Relaxed structures: SnZnGe2O6

In SnZnGe2O6, every Ge atom was replaced by Si or Hf. Each began in the structure of SnZnGe2O6, and the atoms and the lattice relaxed within its symmetry.

SnZnGe2O6 (R3), relaxed in r2SCAN+rVV10 (VASP):
{"group": "R3", "cell": {"a": 4.994, "c": 18.942}, "sites": [["Ge", "3a", 0, 0, 0.3111], ["Ge", "3a", 0, 0, 0.9781], ["O", "9b", 0.0256, 0.3335, 0.0326], ["O", "9b", 0.0417, 0.7081, 0.9227], ["Sn", "3a", 0, 0, 0.7634], ["Zn", "3a", 0, 0, 0.5761]]}

SnZnGe2O6 (R3), relaxed in rev-vdW-DF2 (VASP):
{"group": "R3", "cell": {"a": 5.057, "c": 18.644}, "sites": [["Ge", "3a", 0, 0, 0.3107], ["Ge", "3a", 0, 0, 0.9782], ["O", "9b", 0.0002, 0.6253, 0.5872], ["O", "9b", 0.0283, 0.3338, 0.0335], ["Sn", "3a", 0, 0, 0.7666], ["Zn", "3a", 0, 0, 0.5773]]}

SnZnSi2O6 (R3), relaxed in rev-vdW-DF2 (VASP):
{"group": "R3", "cell": {"a": 4.798, "c": 19.225}, "sites": [["O", "9b", 0.0001, 0.3703, 0.3034], ["O", "9b", 0.0002, 0.616, 0.4062], ["Si", "3a", 0, 0, 0.0214], ["Si", "3a", 0, 0, 0.6882], ["Sn", "3a", 0, 0, 0.2387], ["Zn", "3a", 0, 0, 0.4281]]}

SnZnHf2O6 (R3), relaxed in rev-vdW-DF2 (VASP) (doubtful: two programs disagree under rev-vdW-DF2):
{"group": "R3", "cell": {"a": 5.462, "c": 18.022}, "sites": [["Hf", "3a", 0, 0, 0.0191], ["Hf", "3a", 0, 0, 0.6916], ["O", "9b", 0.0032, 0.3501, 0.2954], ["O", "9b", 0.0193, 0.6828, 0.7505], ["Sn", "3a", 0, 0, 0.23], ["Zn", "3a", 0, 0, 0.427]]}

SnZnSi2O6 (R3), held on the lattice of SnZnGe2O6, relaxed in r2SCAN+rVV10 (VASP):
{"group": "R3", "cell": {"a": 4.995, "c": 18.93}, "sites": [["O", "9b", 0.0373, 0.3334, 0.0286], ["O", "9b", 0.0473, 0.7136, 0.9276], ["Si", "3a", 0, 0, 0.3107], ["Si", "3a", 0, 0, 0.9777], ["Sn", "3a", 0, 0, 0.7583], ["Zn", "3a", 0, 0, 0.5798]]}

SnZnSi2O6 (R3), held on the lattice of SnZnGe2O6, relaxed in rev-vdW-DF2 (VASP):
{"group": "R3", "cell": {"a": 5.057, "c": 18.637}, "sites": [["O", "9b", 0.0407, 0.3335, 0.0294], ["O", "9b", 0.0464, 0.7131, 0.9257], ["Si", "3a", 0, 0, 0.3106], ["Si", "3a", 0, 0, 0.9779], ["Sn", "3a", 0, 0, 0.7611], ["Zn", "3a", 0, 0, 0.5797]]}
